Trigonal Hf3TiC2O2 from first principles

This crystal was derived from Hf3TiC2S2 (P3m1) by rearranging the Ti and Hf atoms into a pattern of space group P-3m1, then replacing S by O.

We optimised the atoms and lattice with plane-wave r2SCAN in VASP, keeping the symmetry. For comparison we relaxed it with the machine-learned potential SevenNet-l3i5.

Computing times, on virtual CPUs of a shared Intel Xeon server
Method | k-points | One run
r2SCAN (VASP) | 11×11×1 | not given
r2SCAN (GPAW) | 11×11×1 | 5 min on 8 CPUs
SCAN+rVV10 (VASP) | 11×11×1 | not given
SevenNet-l3i5 | n/a | under 1 s on 1 CPU
One run is the wall time to compute the 16-atom cell from scratch, at fixed geometry with those k-points, plus any analysis of its bands, orbitals and charges, which differs between methods.

The formation energy's elemental references include diamond-cubic C. The density of states is a broadened average over interpolated bands, and can be 20% or more from the value at the Fermi level itself.

data_Hf3TiC2O2
_symmetry_space_group_name_H-M 'P-3m1'
_symmetry_Int_Tables_number 164
_cell_length_a 3.16
_cell_length_b 3.16
_cell_length_c 21.764
_cell_angle_alpha 90
_cell_angle_beta 90
_cell_angle_gamma 120
loop_
_atom_site_label
_atom_site_fract_x
_atom_site_fract_y
_atom_site_fract_z
C1 0 0 0.2441
C2 0 0 0
C3 0 0 0.5
O1 0.6667 0.3333 0.1201
O2 0.3333 0.6667 0.3722
Ti1 0.3333 0.6667 0.0502
Hf1 0.6667 0.3333 0.443
Hf2 0.6667 0.3333 0.3012
Hf3 0.3333 0.6667 0.1865

At 0 K, SevenNet-l3i5 finds no imaginary vibration in a supercell of 64 atoms.

Method | Formation energy (eV/atom) | Volume per atom (Å³) | Bulk modulus (GPa) | Density of states within 0.4 eV of E_F (states/eV per atom)
r2SCAN | −1.933 | 11.76 | n/a | 0.26
SevenNet-l3i5 | −1.725 | 12.22 | 215 | n/a

It has no band gap in r2SCAN, and the states at the Fermi level are mainly Hf d and Ti d.